Relaxed structures: TiMnO3

Hydrostatic pressure was applied to TiMnO3. The atoms and the lattice relaxed at each pressure.

TiMnO3 (R3c), at 2.5 GPa, spin-polarized, relaxed in r2SCAN (VASP):
{"group": "R3c", "cell": {"a": 5.156, "c": 13.726}, "sites": [["Mn", "6a", 0, 0, 0.0088], ["O", "18b", 0.0102, 0.3857, 0.0595], ["Ti", "6a", 0, 0, 0.2898]]}

TiMnO3 (R3c), at 5 GPa, spin-polarized, relaxed in r2SCAN (VASP):
{"group": "R3c", "cell": {"a": 5.139, "c": 13.638}, "sites": [["Mn", "6a", 0, 0, 0.0093], ["O", "18b", 0.0108, 0.3856, 0.0592], ["Ti", "6a", 0, 0, 0.2901]]}

TiMnO3 (R3c), at 5 GPa, spin-polarized, relaxed in PBEsol (GPAW):
{"group": "R3c", "cell": {"a": 5.075, "c": 13.705}, "sites": [["Mn", "6a", 0, 0, 0.4952], ["O", "18b", 0.044, 0.3463, 0.2732], ["Ti", "6a", 0, 0, 0.2082]]}

TiMnO3 (R3c), at 7.5 GPa, spin-polarized, relaxed in r2SCAN (VASP):
{"group": "R3c", "cell": {"a": 5.124, "c": 13.559}, "sites": [["Mn", "6a", 0, 0, 0.0098], ["O", "18b", 0.0112, 0.3856, 0.059], ["Ti", "6a", 0, 0, 0.2903]]}

TiMnO3 (R3c), at 7.5 GPa, spin-polarized, relaxed in PBEsol (GPAW):
{"group": "R3c", "cell": {"a": 5.055, "c": 13.646}, "sites": [["Mn", "6a", 0, 0, 0.0046], ["O", "18b", 0.0135, 0.3764, 0.0601], ["Ti", "6a", 0, 0, 0.2922]]}

TiMnO3 (R3c), at 10 GPa, spin-polarized, relaxed in r2SCAN (VASP):
{"group": "R3c", "cell": {"a": 5.109, "c": 13.484}, "sites": [["Mn", "6a", 0, 0, 0.0102], ["O", "18b", 0.0117, 0.3855, 0.0588], ["Ti", "6a", 0, 0, 0.2905]]}

TiMnO3 (R3c), at 10 GPa, spin-polarized, relaxed in PBEsol (GPAW):
{"group": "R3c", "cell": {"a": 5.036, "c": 13.594}, "sites": [["Mn", "6a", 0, 0, 0.4958], ["O", "18b", 0.0421, 0.3474, 0.2732], ["Ti", "6a", 0, 0, 0.2075]]}
